Relaxed structures: Hf3ZrO8

In Hf3ZrO8, every Zr atom was replaced by Ti, Ge or Sn. Each began in the structure of Hf3ZrO8, and the atoms and the lattice relaxed within its symmetry.

Hf3GeO8 (Amm2), unstable to distortion according to a learned potential, relaxed in PBEsol (VASP):
{"group": "Amm2", "cell": {"a": 3.537, "b": 6.89, "c": 10.494}, "sites": [["Ge", "2a", 0, 0, 0.5034], ["Hf", "2a", 0, 0, 0.0018], ["Hf", "4e", 0.5, 0.2464, 0.2482], ["O", "2b", 0.5, 0, 0.0949], ["O", "2b", 0.5, 0, 0.3362], ["O", "2b", 0.5, 0, 0.5814], ["O", "2b", 0.5, 0, 0.8492], ["O", "4d", 0, 0.2312, 0.4128], ["O", "4d", 0, 0.2433, 0.6555]]}

Hf3TiO8 (Amm2), held on the lattice of Hf3ZrO8, relaxed in PBEsol (VASP):
{"group": "Amm2", "cell": {"a": 3.561, "b": 7.12, "c": 10.284}, "sites": [["Hf", "2a", 0, 0, 0.0011], ["Hf", "4e", 0.5, 0.2468, 0.2499], ["O", "2b", 0.5, 0, 0.0985], ["O", "2b", 0.5, 0, 0.3455], ["O", "2b", 0.5, 0, 0.5856], ["O", "2b", 0.5, 0, 0.8477], ["O", "4d", 0, 0.2405, 0.4081], ["O", "4d", 0, 0.2492, 0.6538], ["Ti", "2a", 0, 0, 0.4979]]}
